Relaxed structures: ZrTiIr

Biaxial strain was applied to ZrTiIr in the (001) plane. Positive strain is tensile. Indices refer to the conventional cell of the ordered crystal (Imma). On the tetragonal axes of the simpler crystal in which Ti and Ir aren't told apart, (001) is of the type {001}. The atoms and the rest of the lattice relaxed, so that the only stress is the imposed one.

ZrTiIr (Imma), relaxed in PBEsol (VASP):
{"group": "Imma", "cell": {"a": 5.29, "b": 5.462, "c": 7.081}, "sites": [["Ir", "4a", 0, 0, 0], ["Ti", "4c", 0.25, 0.25, 0.25], ["Zr", "4e", 0, 0.25, 0.6313]]}

ZrTiIr (Imma), -1% biaxial strain in the (001) plane, relaxed in r2SCAN (VASP):
{"group": "Imma", "cell": {"a": 5.325, "b": 5.459, "c": 7.164}, "sites": [["Ir", "4a", 0, 0, 0], ["Ti", "4c", 0.25, 0.25, 0.25], ["Zr", "4e", 0, 0.25, 0.6313]]}

ZrTiIr (Imma), -1% biaxial strain in the (001) plane, relaxed in PBEsol (VASP):
{"group": "Imma", "cell": {"a": 5.237, "b": 5.407, "c": 7.155}, "sites": [["Ir", "4a", 0, 0, 0], ["Ti", "4c", 0.25, 0.25, 0.25], ["Zr", "4e", 0, 0.25, 0.6304]]}

ZrTiIr (Imma), -0.5% biaxial strain in the (001) plane, relaxed in r2SCAN (VASP):
{"group": "Imma", "cell": {"a": 5.352, "b": 5.486, "c": 7.127}, "sites": [["Ir", "4a", 0, 0, 0], ["Ti", "4c", 0.25, 0.25, 0.25], ["Zr", "4e", 0, 0.25, 0.6319]]}

ZrTiIr (Imma), -0.5% biaxial strain in the (001) plane, relaxed in PBEsol (VASP):
{"group": "Imma", "cell": {"a": 5.264, "b": 5.435, "c": 7.118}, "sites": [["Ir", "4a", 0, 0, 0], ["Ti", "4c", 0.25, 0.25, 0.25], ["Zr", "4e", 0, 0.25, 0.6308]]}

ZrTiIr (Imma), +0.5% biaxial strain in the (001) plane, relaxed in r2SCAN (VASP):
{"group": "Imma", "cell": {"a": 5.406, "b": 5.541, "c": 7.057}, "sites": [["Ir", "4a", 0, 0, 0], ["Ti", "4c", 0.25, 0.25, 0.25], ["Zr", "4e", 0, 0.25, 0.6329]]}

ZrTiIr (Imma), +0.5% biaxial strain in the (001) plane, relaxed in PBEsol (VASP):
{"group": "Imma", "cell": {"a": 5.317, "b": 5.489, "c": 7.046}, "sites": [["Ir", "4a", 0, 0, 0], ["Ti", "4c", 0.25, 0.25, 0.25], ["Zr", "4e", 0, 0.25, 0.6317]]}

ZrTiIr (Imma), +1% biaxial strain in the (001) plane, relaxed in r2SCAN (VASP):
{"group": "Imma", "cell": {"a": 5.433, "b": 5.569, "c": 7.024}, "sites": [["Ir", "4a", 0, 0, 0], ["Ti", "4c", 0.25, 0.25, 0.25], ["Zr", "4e", 0, 0.25, 0.6333]]}

ZrTiIr (Imma), +1% biaxial strain in the (001) plane, relaxed in PBEsol (VASP):
{"group": "Imma", "cell": {"a": 5.343, "b": 5.516, "c": 7.011}, "sites": [["Ir", "4a", 0, 0, 0], ["Ti", "4c", 0.25, 0.25, 0.25], ["Zr", "4e", 0, 0.25, 0.6322]]}

ZrTiIr (Imma), +1% biaxial strain in the (001) plane, other dimensions held, relaxed in r2SCAN (VASP):
{"group": "Imma", "cell": {"a": 5.433, "b": 5.569, "c": 7.092}, "sites": [["Ir", "4a", 0, 0, 0], ["Ti", "4c", 0.25, 0.25, 0.25], ["Zr", "4e", 0, 0.25, 0.6333]]}

ZrTiIr (Imma), +1% biaxial strain in the (001) plane, other dimensions held, relaxed in PBEsol (VASP):
{"group": "Imma", "cell": {"a": 5.343, "b": 5.516, "c": 7.081}, "sites": [["Ir", "4a", 0, 0, 0], ["Ti", "4c", 0.25, 0.25, 0.25], ["Zr", "4e", 0, 0.25, 0.6321]]}
